Relaxed structures: CdS

In CdS, one S atom in 24 was replaced by Ge or I. All runs used one cell of 48 atoms, in which the atoms and the lattice relaxed.

CdS (P63mc), relaxed in r2SCAN+D3(BJ):
{"group": "P6_3mc", "cell": {"a": 4.142, "c": 6.733}, "sites": [["Cd", "2b", "1/3", "2/3", 0.9991], ["S", "2b", "1/3", "2/3", 0.3759]]}

Ge substituting for S in CdS (P63mc), 1 in 24, spin-polarized, relaxed in r2SCAN:
{"group": "R3", "cell": {"a": 14.387, "c": 20.54}, "sites": [["Cd", "3a", 0, 0, 0.1691], ["Cd", "3a", 0, 0, 0.4973], ["Cd", "3a", 0, 0, 0.8391], ["Cd", "9b", 0.0006, 0.6652, 0.3327], ["Cd", "9b", 0.0013, 0.1697, 0.6584], ["Cd", "9b", 0.0016, 0.5027, 0.8326], ["Cd", "9b", 0.0036, 0.5004, 0.5021], ["Cd", "9b", 0.1658, 0.4991, 0.9998], ["Cd", "9b", 0.1665, 0.4984, 0.6713], ["Cd", "9b", 0.1694, 0.3389, 0.4976], ["Ge", "3a", 0, 0, 0.7148], ["S", "3a", 0, 0, 0.0448], ["S", "3a", 0, 0, 0.3729], ["S", "9b", 0.0014, 0.1688, 0.5357], ["S", "9b", 0.0014, 0.6673, 0.5417], ["S", "9b", 0.0038, 0.5015, 0.3772], ["S", "9b", 0.1653, 0.8313, 0.0419], ["S", "9b", 0.1657, 0.4977, 0.5478], ["S", "9b", 0.1658, 0.499, 0.8753], ["S", "9b", 0.1674, 0.3361, 0.3732]]}

Ge substituting for S in CdS (P63mc), 1 in 24, spin-polarized, relaxed in PBEsol:
{"group": "R3", "cell": {"a": 14.251, "c": 20.36}, "sites": [["Cd", "3a", 0, 0, 0.1689], ["Cd", "3a", 0, 0, 0.4974], ["Cd", "3a", 0, 0, 0.8396], ["Cd", "9b", 0, 0.1675, 0.333], ["Cd", "9b", 0.0006, 0.6653, 0.3327], ["Cd", "9b", 0.001, 0.1687, 0.6588], ["Cd", "9b", 0.0015, 0.5026, 0.8326], ["Cd", "9b", 0.0035, 0.5004, 0.5018], ["Cd", "9b", 0.1662, 0.4984, 0.6711], ["Cd", "9b", 0.1691, 0.8307, 0.4977], ["Ge", "3a", 0, 0, 0.715], ["S", "3a", 0, 0, 0.0446], ["S", "3a", 0, 0, 0.3731], ["S", "9b", 0.0013, 0.1687, 0.5359], ["S", "9b", 0.0013, 0.6671, 0.5417], ["S", "9b", 0.0037, 0.5015, 0.3771], ["S", "9b", 0.1653, 0.8313, 0.0419], ["S", "9b", 0.1657, 0.4977, 0.5476], ["S", "9b", 0.1659, 0.499, 0.8753], ["S", "9b", 0.1674, 0.3359, 0.3734]]}

Ge substituting for S in CdS (P63mc), 1 in 24, spin-polarized, relaxed in r2SCAN+D3(BJ):
{"group": "R3", "cell": {"a": 14.305, "c": 20.453}, "sites": [["Cd", "3a", 0, 0, 0.173], ["Cd", "3a", 0, 0, 0.5027], ["Cd", "3a", 0, 0, 0.8301], ["Cd", "9b", 0.0001, 0.1679, 0.6664], ["Cd", "9b", 0.0007, 0.6651, 0.666], ["Cd", "9b", 0.0014, 0.1687, 0.9914], ["Cd", "9b", 0.0016, 0.5028, 0.1659], ["Cd", "9b", 0.0041, 0.5006, 0.8354], ["Cd", "9b", 0.1665, 0.4982, 0.005], ["Cd", "9b", 0.1696, 0.3392, 0.8306], ["Ge", "3a", 0, 0, 0.0486], ["S", "3a", 0, 0, 0.3785], ["S", "3a", 0, 0, 0.7058], ["S", "9b", 0.0015, 0.6674, 0.8751], ["S", "9b", 0.0016, 0.1688, 0.8687], ["S", "9b", 0.0044, 0.5018, 0.7107], ["S", "9b", 0.1651, 0.8311, 0.3753], ["S", "9b", 0.1657, 0.4987, 0.2087], ["S", "9b", 0.1658, 0.4976, 0.8816], ["S", "9b", 0.1675, 0.3365, 0.7064]]}

I substituting for S in CdS (P63mc), 1 in 24, relaxed in r2SCAN:
{"group": "R3", "cell": {"a": 14.524, "c": 20.507}, "sites": [["Cd", "3a", 0, 0, 0.1898], ["Cd", "3a", 0, 0, 0.4999], ["Cd", "3a", 0, 0, 0.8352], ["Cd", "9b", 0.0002, 0.6675, 0.3317], ["Cd", "9b", 0.0002, 0.1941, 0.9932], ["Cd", "9b", 0.002, 0.1679, 0.3361], ["Cd", "9b", 0.0022, 0.5021, 0.1654], ["Cd", "9b", 0.1646, 0.0021, 0.6663], ["Cd", "9b", 0.1661, 0.8319, 0.8321], ["Cd", "9b", 0.1672, 0.8325, 0.1684], ["I", "3a", 0, 0, 0.0427], ["S", "3a", 0, 0, 0.3742], ["S", "3a", 0, 0, 0.7103], ["S", "9b", 0.0001, 0.6662, 0.5407], ["S", "9b", 0.0006, 0.1665, 0.5414], ["S", "9b", 0.0045, 0.5035, 0.3742], ["S", "9b", 0.1632, 0.4963, 0.8772], ["S", "9b", 0.165, 0.498, 0.5388], ["S", "9b", 0.1664, 0.8318, 0.3742], ["S", "9b", 0.1668, 0.8304, 0.0429]]}

I substituting for S in CdS (P63mc), 1 in 24, relaxed in PBEsol:
{"group": "R3", "cell": {"a": 14.381, "c": 20.328}, "sites": [["Cd", "3a", 0, 0, 0.1665], ["Cd", "3a", 0, 0, 0.5019], ["Cd", "3a", 0, 0, 0.8554], ["Cd", "9b", 0.0001, 0.1933, 0.6601], ["Cd", "9b", 0.0002, 0.6675, 0.9983], ["Cd", "9b", 0.0019, 0.1678, 0.0025], ["Cd", "9b", 0.0023, 0.5019, 0.8321], ["Cd", "9b", 0.1647, 0.002, 0.3329], ["Cd", "9b", 0.166, 0.8318, 0.4989], ["Cd", "9b", 0.1672, 0.8325, 0.8349], ["I", "3a", 0, 0, 0.7093], ["S", "3a", 0, 0, 0.0411], ["S", "3a", 0, 0, 0.377], ["S", "9b", 0.0002, 0.6664, 0.2074], ["S", "9b", 0.0005, 0.1664, 0.2082], ["S", "9b", 0.0045, 0.5037, 0.041], ["S", "9b", 0.1631, 0.4963, 0.5437], ["S", "9b", 0.165, 0.498, 0.2056], ["S", "9b", 0.1664, 0.8319, 0.041], ["S", "9b", 0.1668, 0.8302, 0.7096]]}

I substituting for S in CdS (P63mc), 1 in 24, relaxed in r2SCAN+D3(BJ):
{"group": "R3", "cell": {"a": 14.444, "c": 20.409}, "sites": [["Cd", "3a", 0, 0, 0.1896], ["Cd", "3a", 0, 0, 0.4998], ["Cd", "3a", 0, 0, 0.835], ["Cd", "9b", 0.0002, 0.6676, 0.3317], ["Cd", "9b", 0.0004, 0.1939, 0.9932], ["Cd", "9b", 0.0017, 0.1679, 0.3361], ["Cd", "9b", 0.002, 0.502, 0.1653], ["Cd", "9b", 0.1646, 0.0018, 0.6662], ["Cd", "9b", 0.1661, 0.8319, 0.832], ["Cd", "9b", 0.1672, 0.8325, 0.1685], ["I", "3a", 0, 0, 0.0428], ["S", "3a", 0, 0, 0.3743], ["S", "3a", 0, 0, 0.7101], ["S", "9b", 0.0002, 0.6663, 0.5407], ["S", "9b", 0.0008, 0.1665, 0.5414], ["S", "9b", 0.0044, 0.5036, 0.3742], ["S", "9b", 0.163, 0.496, 0.8772], ["S", "9b", 0.1652, 0.4982, 0.5387], ["S", "9b", 0.1665, 0.8301, 0.0432], ["S", "9b", 0.1666, 0.832, 0.3742]]}
